Crystal record: WRuN (R3m)

This crystal was built from WMoN (R3m; itself made from Mo2N by substitution) by replacing Mo by Ru.

Method
PBEsol: plane-wave DFT (our DFT code), gave the structure
SevenNet-l3i5: machine-learned potential, relaxed for itself

Computing times, on virtual CPUs of a shared Intel Xeon (Granite Rapids) server
Method | k-points | One run
PBEsol (our DFT code) | 14×14×14 | 57 s on 1 CPU
r2SCAN (our DFT code) | 14×14×14 | 65 s on 1 CPU
SevenNet-l3i5 | n/a | under 1 s on 1 CPU
One run is the wall time to compute the 3-atom cell from scratch, at fixed geometry with those k-points, plus any analysis of its bands, orbitals and charges, which differs between methods.

A machine-learned potential finds that this structure, once disturbed, distorts and gains at least 143 meV per atom. The plasma energy is the unscreened one, from the bands' slopes on the Fermi surface, which was sampled on a fine grid of its own, and not on the k-mesh. It is not the plasmon's energy, which is shifted by transitions between bands. Among metals that have been measured, Drude fits to optical data mostly come within 10% of such values for simple and noble metals. They are up to about 40% lower for transition metals and their compounds, and lower still for strongly correlated ones. The mean over directions is a root mean square. Spin-orbit coupling can matter with W: in tests on metals with 5d elements, it lowered the plasma energy by 5% typically and 17% at most. The product ρλ of resistivity and mean free path follows from the Fermi surface alone, which was sampled on a fine grid of its own, and not on the k-mesh. It assumes one mean free path λ for all electrons, and gives neither ρ nor λ by itself. The smaller it is, the less resistivity a thin film's or wire's surfaces add. As a guide to real films it is rough: among metals that have been measured, fits to resistivity against thickness match it for some, and are larger for most, at times tenfold. The mean over directions is a harmonic one, and can be far from the value in any one direction: here the values in the basal plane and along c differ by a factor of up to 2.0. Spin-orbit coupling can matter with W: in tests on W and Pt, it raised ρλ by 10 to 25%.

Structure
The crystal is trigonal (R3m). Its primitive cell in JSON:
{"lattice_angstrom": [[1.4317, 2.4798, 0.0], [-1.4317, 2.4798, 0.0], [0.0, -1.6532, 4.8316]], "species": ["N", "Ru", "W"], "fractional": [[0.9948, 0.9948, 0.9844], [0.765, 0.765, 0.295], [0.2402, 0.2402, 0.7206]]}

Properties
Property | PBEsol | SevenNet-l3i5
Formation energy (eV/atom) | 0.000 | 0.235
Volume per atom (Å³) | 11.44 | 11.91
Drude plasma energy (mean over directions), in eV | 3.91 | n/a
Resistivity times mean free path, ρλ (mean over directions), in 10⁻¹⁶ Ω m² | 12.5 | n/a

It has no band gap in PBEsol, and the states at the Fermi level are mainly Ru d. Local-orbital LDA in the program SIESTA disagrees on the formation energy, giving −0.315 eV/atom.

Stability
At 0 K, PBEsol finds it unstable against strain.